Trigonal HgZn2In2O6 from first principles

HgZn2In2O6 was derived from CdZn2In2O6 (R3m; itself made from Zn3In2O6 by substitution) by replacing Cd by Hg.

How was it computed?
The geometry is from HSE06 (420 eV cutoff) under symmetry constraints. Single-point runs followed with r2SCAN+D3(BJ)-ATM. Values from r2SCAN and the machine-learned potential MACE-MPA-0 follow a separate relaxation.

Computing times, on virtual CPUs of a shared AMD EPYC server
Method | k-points | One run
HSE06 | 9×9×9 | 87 s on 16 CPUs
r2SCAN | 9×9×9 | 2.1 min on 1 CPU
r2SCAN+D3(BJ)-ATM | 9×9×9 | 78 s on 1 CPU
r2SCANh | 5×5×5 | 59 s on 4 CPUs
MACE-MPA-0 | n/a | under 1 s on 1 CPU
One run is the wall time to compute the 11-atom cell from scratch, at fixed geometry with those k-points, plus any analysis of its bands, orbitals and charges, which differs between methods.

Spin-orbit coupling is left out of the properties listed below, though the crystal holds Hg.

Where are the atoms?
The crystal is trigonal (R3m). Its primitive cell in fractional coordinates:
a, b, c = 3.446, 3.446, 14.708 Å; α, β, γ = 90°, 96.73°, 120°
O 0.8363 0.9182 0.7545
O 0.1556 0.0778 0.2334
O 0.4075 0.2037 0.6112
O 0.6376 0.8188 0.4564
O 0.6158 0.3079 0.9237
O 0.3744 0.6872 0.0616
Zn 0.5248 0.2624 0.7872
Zn 0.4626 0.7313 0.1939
Hg 0.2567 0.1283 0.385
In 0.9932 0.9966 0.9898
In 0.7356 0.8678 0.6034

Hg has 4 O at 2.21 to 2.25 Å.

What does the calculation predict?
Property | HSE06 | r2SCAN | MACE-MPA-0 | r2SCAN+D3(BJ)-ATM
Band gap (eV) | 1.29 | 0.20 | n/a | 0.36
Formation energy (eV/atom) | −1.244 | −1.392 | −1.351 | n/a
Volume per atom (Å³) | 13.62 | 13.61 | 14.24 | n/a
Highest TO phonon at Γ (cm⁻¹) | n/a | n/a | 619 | n/a

What is known of its stability?
At 0 K, PBEsol in a DFT program finds it unstable against strain.